Magnetic moments of NaSrMnF6 (C2/c)

The starting structure is that of LiSrVF6 (P-31c), with V replaced by Mn, and Li replaced by Na.

Method
VASP relaxed the atoms and the lattice in PBE+U, with PBE PAW potentials (F, Na_pv, Mn_pv, Sr_sv), a 520 eV cutoff, Gaussian smearing of 0.05 eV, U = 3.9 eV on Mn d and 5×5×2 k-points along the computed cell's own vectors. r2SCAN was run once at that geometry, with no U, from the same starting spins. The spins are collinear and spin–orbit coupling is left out, so no moment has an orbital part. An atom's moment is the part within a sphere round it, so the atoms' moments needn't add up to the cell's. In a test, such moments on V to Ni lay typically 0.2 to 0.4 μB from measured ordered moments. In a test, a search of spin orders like the one below ended with antiparallel spins for three in four known antiferromagnets, and with parallel ones for seven in eight ferromagnets.

Computing times, on virtual CPUs of a shared server
Method | k-points | Work | Runs | Total CPU time
PBE+U (VASP) | 5×5×2 | 1 cell of 18 atoms, relaxed | 17 | 10 h
r2SCAN (VASP) | 5×5×2 | 1 cell of 18 atoms, fixed geometry | 1 | 84 min
A total includes any relaxation, mostly from another method's geometry, and further runs for band edges, spin states, other properties or references, whose cells and meshes can differ.

The PBE+U formation energy is against the pure elements, each relaxed by the same method but with no U on Mn. It includes the fitted corrections of Wang et al. (2021) that the Materials Project uses: −0.462 eV for each F and −1.668 eV for each Mn. In a test on known compounds, such values lay typically 0.05 eV per atom from measured enthalpies, and over 0.18 in one case of ten. It doesn't show whether the crystal is stable against other compounds.

Results
Net spin moment of the 18-atom cell: PBE+U gives 8.00 μB, r2SCAN gives 8.00 μB
Formation energy: PBE+U gives −3.338 eV/atom
Volume: PBE+U gives 15.59 Å³ per atom

In PBE+U the state given has parallel spins, and a gap at the computed k-points. Its spins started with sizes of 5 μB on Mn. The crystal was first relaxed from a start with parallel spins, and one other pattern of signs was then tried at that geometry. The first state was taken further. The other had antiparallel spins that cancel, and lay 20 meV per atom of Mn above it. An order that wasn't tried may lie lower. While the symmetry was kept, the lowest of these states had partly filled d levels and no gap. So it was relaxed again with no symmetry, which lets the d orbitals fill otherwise. That lowered it by 48 meV per atom, and gave the structure and values here. The orders weren't compared again. Any distortions of under 0.02 Å were then averaged out. The crystal started in the space group P-31c and ended in C2/c. That change may belong to this one state at 0 K, and need not be seen in a sample.

Structure
The crystal is monoclinic (C2/c). Its 18-atom cell in POSCAR format:
NaSrMnF6
1.0
5.5708 0.0969 -0.0393
-2.7014 4.8729 -0.0393
-0.0716 -0.124 10.2438
F Na Mn Sr
12 2 2 2
Direct
0.6638 0.0473 0.6433
0.3341 0.9482 0.355
0.9607 0.6329 0.6349
0.664 0.6159 0.856
0.0373 0.3626 0.3634
0.334 0.3796 0.1423
0.3808 0.3328 0.6423
0.9494 0.3329 0.855
0.6172 0.6627 0.356
0.0485 0.6626 0.1433
0.3639 0.0361 0.8634
0.6341 0.9594 0.1349
0.3248 0.6719 0.7492
0.6732 0.3236 0.2492
0.6644 0.3324 0.7492
0.3336 0.6631 0.2492
0.999 0.9977 0.4992
0.999 0.9977 0.9992

Spin moments in μB, in the same order of atoms:
PBE+U: 0.00 0.00 0.05 0.00 0.05 0.00 0.00 0.00 0.00 0.00 0.05 0.05 0.00 0.00 3.82 3.82 0.00 0.00
r2SCAN: 0.01 0.01 0.06 0.01 0.06 0.01 0.01 0.01 0.01 0.01 0.06 0.06 0.00 0.00 3.74 3.74 0.00 0.00